Relaxed structures: Ba2SrZr2SnO9

In Ba2SrZr2SnO9, one O atom in 18 (site 2 of 4) was replaced by N, F or Cl. All runs used one cell of 30 atoms, in which the atoms and the lattice relaxed.

Ba2SrZr2SnO9 (Cmmm), relaxed in PBE:
{"group": "Cmmm", "cell": {"a": 5.921, "b": 17.716, "c": 4.204}, "sites": [["Ba", "4j", 0, 0.1647, 0.5], ["O", "2d", 0, 0, 0.5], ["O", "4e", 0.25, 0.25, 0], ["O", "4j", 0, 0.3369, 0.5], ["O", "8p", 0.2491, 0.4186, 0], ["Sn", "2a", 0, 0, 0], ["Sr", "2c", 0, 0.5, 0.5], ["Zr", "4i", 0, 0.3348, 0]]}

N substituting for O (site 2 of 4) in Ba2SrZr2SnO9 (Cmmm), 1 in 18, spin-polarized, relaxed in PBE:
30
Lattice="5.9486 -4.2005 -0.0107 5.9486 4.2005 -0.0107 2.9582 0 8.8851" pbc="T T T"
Sn 11.895 0 0.003
O 4.353 0 1.336
O 10.342 0 1.385
O 7.379 0 1.474
O 1.352 0 1.61
Ba 5.946 -2.097 2.905
O 8.929 -2.1 2.888
Zr 2.963 0 2.924
Zr 8.915 0 2.914
Ba 5.946 2.097 2.905
O 8.929 2.1 2.888
O 4.512 0 4.365
O 7.447 0 4.408
O 10.421 0 4.412
O 1.526 0 4.521
Ba 8.927 -2.104 5.925
Zr 5.978 0 5.909
Zr 11.887 0 5.947
Ba 8.927 2.104 5.925
O 5.884 -2.086 6.028
O 5.884 2.086 6.028
O 7.53 0 7.314
N 4.485 0 7.484
O 10.433 0 7.452
O 13.316 0 7.453
Sr 6.044 -2.138 8.865
O 8.849 -2.094 8.872
Sn 8.911 0 8.857
Sr 6.044 2.138 8.865
O 8.849 2.094 8.872

F substituting for O (site 2 of 4) in Ba2SrZr2SnO9 (Cmmm), 1 in 18, relaxed in PBE:
30
Lattice="6.011 -4.2085 -0.0575 6.011 4.2085 -0.0575 2.9195 0 8.9642" pbc="T T T"
Sn 5.96 0 -0.05
Sn 11.859 0 -0.047
Sr 8.769 -2.07 0.092
Sr 8.769 2.07 0.092
O 10.235 0 1.243
O 4.339 0 1.35
O 7.386 0 1.539
O 1.408 0 1.569
Ba 5.97 -2.114 2.94
O 8.988 -2.1 2.865
Zr 8.97 0 2.908
Ba 5.97 2.114 2.94
O 8.988 2.1 2.865
Zr 2.946 0 2.972
O 13.448 0 4.31
O 7.455 0 4.375
O 10.468 0 4.383
O 4.436 0 4.512
O 5.913 -2.085 5.93
Ba 8.997 -2.112 5.934
Zr 6.095 0 5.86
Zr 11.987 0 5.927
O 5.913 2.085 5.93
Ba 8.997 2.112 5.934
O 13.692 0 7.094
O 7.636 0 7.223
O 10.694 0 7.545
F 4.809 0 7.62
O 9.067 -2.091 8.872
O 9.067 2.091 8.872

Cl substituting for O (site 2 of 4) in Ba2SrZr2SnO9 (Cmmm), 1 in 18, spin-polarized, relaxed in PBE:
30
Lattice="6.1828 -4.1819 -0.243 6.1828 4.1819 -0.243 2.7277 0 9.1163" pbc="T T T"
Sn 12.139 0 -0.199
O 5.997 -2.085 -0.08
O 5.997 2.085 -0.08
O 10.439 0 1.048
O 4.054 0 1.249
O 7.43 0 1.481
O 1.059 0 1.948
Zr 9.14 0 2.624
Ba 6.067 -2.025 2.758
Ba 6.067 2.025 2.758
O 9.078 -2.082 2.866
Zr 2.921 0 2.865
O 9.078 2.082 2.866
O 10.659 0 4.193
O 7.643 0 4.303
O 4.545 0 4.367
O 1.448 0 4.791
Ba 9.222 -2.034 5.579
Zr 12.272 0 5.598
Ba 9.222 2.034 5.579
Zr 6.209 0 5.664
O 5.961 -2.064 5.935
O 5.961 2.064 5.935
O 7.495 0 7.29
O 10.61 0 7.295
O 13.487 0 7.288
Cl 4.438 0 7.659
Sr 6.236 -2.085 8.69
Sn 9.108 0 8.738
Sr 6.236 2.085 8.69
